Computed properties of PbHfNSb (P3m1)

PbHfNSb was built from PbTiNAs (P3m1; itself made from InN by substitution) by replacing Ti by V, then replacing V by Zr, then replacing As by Sb, then replacing Zr by Hf.

Method
PBE: plane-wave DFT (VASP), gave the structure
PET-OMat-S: machine-learned potential, relaxed for itself

Computing times, on virtual CPUs of a shared server
Method | k-points | One run
PBE (VASP) | 13×13×4 | 2.7 min on 1 CPU
LAK (VASP) | 13×13×4 | 6.9 min on 2 CPUs
HSE06 (VASP) | 7×7×3 | 11 min on 8 CPUs
PET-OMat-S | n/a | under 1 s on 1 CPU
One run is the wall time to compute the 4-atom cell from scratch, at fixed geometry with those k-points, plus any analysis of its bands, orbitals and charges, which differs between methods.

A machine-learned potential finds that this structure, once disturbed, distorts and gains at least 152 meV per atom. The density of states is a broadened average over interpolated bands, and can be 20% or more from the value at the Fermi level itself. The Fermi velocity is from interpolated bands, which at times puts it 10 to 20% too low.

Structure
The crystal is trigonal (P3m1). Its primitive cell in extended XYZ format, in Å:
4
Lattice="3.4775 0 0 -1.7387 3.0116 0 0 0 9.1275" pbc="T T T"
N 1.739 1.004 3.77
Hf 0 0 4.207
Sb 0 0 7.132
Pb 1.739 1.004 0.954

Properties
Property | PBE | PET-OMat-S
Formation energy (eV/atom) | −0.530 | −0.523
Volume per atom (Å³) | 23.90 | 24.08
Density of states at E_F (states/eV per atom) | 0.42 | n/a
Mean Fermi velocity (10⁵ m/s) | 8.2 | n/a

It has no band gap in PBE. In GPAW, PBE gives a formation energy of −0.483 eV/atom. Local-orbital PBEsol in the program CP2K disagrees on the formation energy, giving −0.665 eV/atom.

Stability
At 0 K, PET-OMat-S finds almost no stiffness against one strain.